Relaxed structures: Ga5Al3P5As3

One point defect at a time was put into Ga5Al3P5As3: Ga vacancy (site 3 of 5); Al-on-Ga antisite (site 4 of 5). The perfect cell has 32 atoms. Its lattice was held, and the atoms relaxed.

Ga5Al3P5As3 (P1), relaxed in r2SCAN+D4:
32
Lattice="-0.5855 3.8998 6.7228 0.5852 3.8993 -6.7225 -13.0546 -1.9492 -0.0118" pbc="T T T"
P -4.987 3.899 -4.954
Ga -10.58 1.949 -4.379
Ga -8.136 1.95 -4.161
P -0.834 1.95 -3.474
As -11.567 3.899 -3.284
Al -4.341 3.899 -2.644
Al -1.77 3.9 -2.488
As -7.531 1.95 -1.777
P -5.215 1.95 -1.572
P -5.215 5.849 -1.571
Al -10.995 0 -0.894
Al -10.995 3.899 -0.893
Ga -8.513 0.001 -0.678
Ga -8.513 3.9 -0.678
As -1.175 0.001 -0.1
As -1.175 3.9 -0.1
P -11.91 1.95 0.103
P -11.91 5.849 0.103
Ga -4.61 1.95 0.746
Ga -4.61 5.849 0.746
Ga -2.161 1.95 1.003
Ga -2.161 5.85 1.004
P -7.773 0.001 1.57
P -7.773 3.9 1.57
P -5.573 3.9 1.769
Ga -11.165 1.95 2.343
Ga -8.721 1.951 2.562
P -1.419 1.95 3.249
As -12.153 3.9 3.439
Al -4.926 3.9 4.079
Al -2.355 3.9 4.235
As -8.117 1.951 4.946

Ga5Al3P5As3 (P1), relaxed in HSE06:
32
Lattice="-0.5898 3.9193 6.7602 0.5892 3.9212 -6.7613 -13.1291 -1.959 -0.0099" pbc="T T T"
P -5.022 3.922 -4.982
Ga -10.652 1.961 -4.405
Ga -8.18 1.961 -4.181
P -0.838 1.961 -3.486
As -11.649 3.922 -3.301
Al -4.366 3.921 -2.663
Al -1.783 3.921 -2.499
As -7.562 1.96 -1.786
P -5.248 1.961 -1.586
P -5.249 5.881 -1.587
Al -11.058 0.001 -0.9
Al -11.058 3.922 -0.9
Ga -8.551 0 -0.679
Ga -8.551 3.921 -0.68
As -1.17 0 -0.1
As -1.171 3.921 -0.101
P -11.982 1.962 0.098
P -11.982 5.882 0.097
Ga -4.641 1.96 0.747
Ga -4.641 5.881 0.747
Ga -2.164 1.96 1.012
Ga -2.165 5.881 1.011
P -7.811 0 1.584
P -7.811 3.92 1.583
P -5.612 3.921 1.779
Ga -11.242 1.96 2.356
Ga -8.77 1.96 2.58
P -1.428 1.96 3.275
As -12.239 3.921 3.46
Al -4.955 3.92 4.098
Al -2.373 3.92 4.262
As -8.152 1.96 4.975

A neutral Ga vacancy (site 3 of 5) in Ga5Al3P5As3 (P1), 32-atom cell, spin-polarized, relaxed in r2SCAN:
31
Lattice="-0.591 3.9181 6.7449 0.5896 3.9182 -6.7451 -13.0978 -1.9568 -0.0058" pbc="T T T"
P -5.006 3.919 -4.972
Ga -10.497 1.907 -4.351
Ga -8.034 1.911 -4.132
P -0.845 1.955 -3.486
As -11.556 3.923 -3.37
Al -4.374 3.925 -2.642
Al -1.78 3.916 -2.502
As -7.599 2.127 -1.702
P -5.286 1.974 -1.575
P -5.3 5.862 -1.571
Al -11.498 3.924 -0.962
Al -10.923 0.005 -0.927
Ga -8.429 -0.001 -0.748
As -1.16 -0.009 -0.104
As -1.162 3.927 -0.106
P -11.9 1.917 0.144
P -11.899 5.928 0.146
Ga -4.652 1.97 0.742
Ga -4.65 5.867 0.74
Ga -2.177 1.958 1
Ga -2.183 5.877 1.008
P -7.794 3.916 1.464
P -7.806 0.005 1.563
P -5.623 3.92 1.779
Ga -11.084 2.018 2.39
Ga -8.625 2.016 2.623
P -1.418 1.962 3.265
As -12.207 3.92 3.458
Al -4.989 3.91 4.112
Al -2.389 3.919 4.249
As -8.204 1.782 5.045

A neutral Ga vacancy (site 3 of 5) in Ga5Al3P5As3 (P1), 32-atom cell, spin-polarized, relaxed in PBEsol:
31
Lattice="-0.5884 3.9055 6.7317 0.5879 3.9052 -6.7316 -13.0738 -1.9517 -0.0079" pbc="T T T"
P -5.002 3.905 -4.963
Ga -10.464 1.891 -4.341
Ga -8.003 1.896 -4.114
P -0.846 1.945 -3.481
As -11.524 3.909 -3.378
Al -4.361 3.912 -2.639
Al -1.773 3.905 -2.504
As -7.597 2.175 -1.68
As -7.61 5.639 -1.682
P -5.28 1.974 -1.565
P -5.295 5.835 -1.56
Al -11.513 3.91 -0.966
Al -10.89 0.004 -0.924
Ga -8.396 0.004 -0.764
As -1.159 -0.011 -0.107
As -1.164 3.914 -0.108
P -11.879 1.902 0.151
P -11.874 5.916 0.155
Ga -4.644 1.962 0.744
Ga -4.637 5.848 0.743
Ga -2.178 1.949 0.998
Ga -2.179 5.858 1.006
P -7.783 3.906 1.423
P -7.8 0.002 1.552
P -5.614 3.906 1.772
Ga -11.049 2.016 2.385
Ga -8.593 2.013 2.617
P -1.409 1.957 3.254
As -12.183 3.903 3.453
Al -4.991 3.898 4.107
Al -2.391 3.903 4.236

A neutral Ga vacancy (site 3 of 5) in Ga5Al3P5As3 (P1), 32-atom cell, spin-polarized, relaxed in r2SCAN+D4:
31
Lattice="-0.5855 3.8998 6.7228 0.5852 3.8993 -6.7225 -13.0546 -1.9492 -0.0118" pbc="T T T"
P -4.99 3.899 -4.957
Ga -10.461 1.894 -4.342
Ga -8.009 1.898 -4.115
P -0.846 1.944 -3.476
As -11.514 3.902 -3.365
Al -4.36 3.904 -2.635
Al -1.776 3.898 -2.495
As -7.582 2.132 -1.695
P -5.273 1.965 -1.569
P -5.289 5.829 -1.565
Al -11.435 3.904 -0.964
Al -10.885 0.003 -0.93
Ga -8.403 0.003 -0.75
As -1.154 -0.01 -0.106
As -1.156 3.909 -0.108
P -11.857 1.907 0.138
P -11.854 5.898 0.142
Ga -4.633 1.96 0.738
Ga -4.632 5.838 0.736
Ga -2.168 1.949 0.995
Ga -2.175 5.85 1.002
P -7.771 3.899 1.449
P -7.781 0.003 1.554
P -5.604 3.899 1.771
Ga -11.046 2.006 2.376
Ga -8.597 2.003 2.606
P -1.41 1.953 3.253
As -12.166 3.898 3.442
Al -4.976 3.891 4.098
Al -2.383 3.899 4.235
As -8.184 1.768 5.028

A neutral Al-on-Ga antisite (site 4 of 5) in Ga5Al3P5As3 (P1), 32-atom cell, relaxed in r2SCAN:
32
Lattice="-0.591 3.9181 6.7449 0.5896 3.9182 -6.7451 -13.0978 -1.9568 -0.0058" pbc="T T T"
P -4.995 3.921 -4.968
Al -10.67 1.961 -4.395
Ga -8.174 1.961 -4.176
P -0.843 1.957 -3.482
As -11.612 3.928 -3.285
Al -4.354 3.919 -2.648
Al -1.774 3.919 -2.492
As -7.548 1.961 -1.785
P -5.229 1.96 -1.573
P -5.233 5.877 -1.575
Al -11.022 0.003 -0.89
Al -11.024 3.918 -0.891
Ga -8.528 0.006 -0.674
Ga -8.53 3.916 -0.675
As -1.187 0 -0.104
As -1.173 3.919 -0.098
P -11.944 1.961 0.109
P -11.957 5.879 0.091
Ga -4.622 1.961 0.75
Ga -4.626 5.877 0.75
Ga -2.165 1.962 1.007
Ga -2.167 5.876 1.007
P -7.789 -0.002 1.582
P -7.793 3.923 1.581
P -5.589 3.917 1.776
Ga -11.194 1.961 2.357
Ga -8.738 1.96 2.573
P -1.432 1.962 3.263
As -12.203 3.911 3.46
Al -4.951 3.919 4.095
Al -2.376 3.918 4.248
As -8.144 1.96 4.968

A neutral Al-on-Ga antisite (site 4 of 5) in Ga5Al3P5As3 (P1), 32-atom cell, relaxed in PBEsol:
32
Lattice="-0.5884 3.9055 6.7317 0.5879 3.9052 -6.7316 -13.0738 -1.9517 -0.0079" pbc="T T T"
P -4.983 3.908 -4.959
Al -10.641 1.954 -4.395
Ga -8.152 1.954 -4.172
P -0.838 1.95 -3.478
As -11.584 3.915 -3.281
Al -4.346 3.906 -2.643
Al -1.77 3.906 -2.493
As -7.538 1.953 -1.783
P -5.217 1.954 -1.566
P -5.221 5.858 -1.568
Al -11.001 0.003 -0.887
Al -11.002 3.905 -0.887
Ga -8.512 0.004 -0.67
Ga -8.515 3.902 -0.671
As -1.195 0 -0.106
As -1.179 3.905 -0.099
P -11.926 1.954 0.108
P -11.941 5.859 0.087
Ga -4.614 1.955 0.751
Ga -4.618 5.858 0.752
Ga -2.165 1.954 1.008
Ga -2.167 5.856 1.008
P -7.775 -0.002 1.578
P -7.778 3.909 1.577
P -5.576 3.904 1.771
Ga -11.168 1.954 2.347
Ga -8.72 1.953 2.565
P -1.426 1.955 3.254
As -12.173 3.897 3.451
Al -4.942 3.906 4.086
Al -2.373 3.905 4.233
As -8.133 1.953 4.956

A neutral Al-on-Ga antisite (site 4 of 5) in Ga5Al3P5As3 (P1), 32-atom cell, relaxed in r2SCAN+D4:
32
Lattice="-0.5855 3.8998 6.7228 0.5852 3.8993 -6.7225 -13.0546 -1.9492 -0.0118" pbc="T T T"
P -4.979 3.901 -4.954
Al -10.633 1.95 -4.387
Ga -8.148 1.95 -4.166
P -0.841 1.947 -3.472
As -11.573 3.908 -3.279
Al -4.339 3.9 -2.642
Al -1.769 3.9 -2.485
As -7.524 1.951 -1.783
P -5.211 1.95 -1.569
P -5.215 5.849 -1.57
Al -10.985 0.002 -0.893
Al -10.986 3.898 -0.893
Ga -8.502 0.004 -0.675
Ga -8.503 3.896 -0.675
As -1.185 0 -0.105
As -1.171 3.9 -0.099
P -11.905 1.95 0.104
P -11.918 5.849 0.086
Ga -4.605 1.951 0.746
Ga -4.609 5.849 0.746
Ga -2.159 1.952 1.004
Ga -2.161 5.848 1.004
P -7.763 -0.003 1.573
P -7.766 3.904 1.572
P -5.568 3.898 1.768
Ga -11.154 1.95 2.344
Ga -8.709 1.95 2.561
P -1.425 1.953 3.251
As -12.159 3.891 3.444
Al -4.931 3.9 4.079
Al -2.367 3.9 4.233
As -8.116 1.95 4.947

A neutral Al-on-Ga antisite (site 4 of 5) in Ga5Al3P5As3 (P1), 32-atom cell, relaxed in HSE06:
32
Lattice="-0.5898 3.9193 6.7602 0.5892 3.9212 -6.7613 -13.1291 -1.959 -0.0099" pbc="T T T"
P -5.015 3.923 -4.982
Al -10.702 1.962 -4.413
Ga -8.192 1.961 -4.186
P -0.843 1.958 -3.484
As -11.654 3.928 -3.297
Al -4.364 3.921 -2.661
Al -1.783 3.921 -2.497
As -7.557 1.961 -1.792
P -5.245 1.962 -1.584
P -5.248 5.881 -1.586
Al -11.049 0.003 -0.898
Al -11.05 3.92 -0.899
Ga -8.541 0.004 -0.676
Ga -8.543 3.917 -0.677
As -1.179 0 -0.105
As -1.167 3.921 -0.099
P -11.979 1.962 0.098
P -11.989 5.882 0.085
Ga -4.637 1.961 0.747
Ga -4.64 5.88 0.747
Ga -2.163 1.962 1.012
Ga -2.165 5.879 1.012
P -7.803 -0.003 1.587
P -7.805 3.923 1.586
P -5.607 3.919 1.778
Ga -11.231 1.96 2.355
Ga -8.758 1.96 2.579
P -1.432 1.962 3.276
As -12.243 3.914 3.464
Al -4.959 3.92 4.098
Al -2.382 3.92 4.26
As -8.151 1.959 4.977

A neutral Al-on-Ga antisite (site 4 of 5) in Ga5Al3P5As3 (P1), 32-atom cell, relaxed in CAM-B3LYP:
32
Lattice="-0.5968 3.9066 6.7675 0.5895 3.9273 -6.7802 -13.1229 -1.9462 0.0005" pbc="T T T"
P -5.013 3.929 -4.996
Al -10.699 1.972 -4.413
Ga -8.199 1.975 -4.186
P -0.845 1.966 -3.492
As -11.656 3.937 -3.304
Al -4.357 3.923 -2.67
Al -1.791 3.927 -2.498
As -7.554 1.97 -1.793
P -5.247 1.965 -1.59
P -5.254 5.881 -1.598
Al -11.039 0.009 -0.901
Al -11.043 3.924 -0.907
Ga -8.543 0.016 -0.676
Ga -8.547 3.924 -0.683
As -1.17 0.005 -0.099
As -1.164 3.922 -0.101
P -11.971 1.966 0.102
P -11.984 5.884 0.086
Ga -4.633 1.959 0.743
Ga -4.638 5.875 0.736
Ga -2.164 1.965 1.011
Ga -2.169 5.88 1.005
P -7.804 0.003 1.593
P -7.81 3.926 1.586
P -5.608 3.917 1.777
Ga -11.23 1.961 2.366
Ga -8.763 1.964 2.593
P -1.438 1.96 3.281
As -12.248 3.913 3.47
Al -4.955 3.912 4.103
Al -2.393 3.916 4.272
As -8.153 1.959 4.989
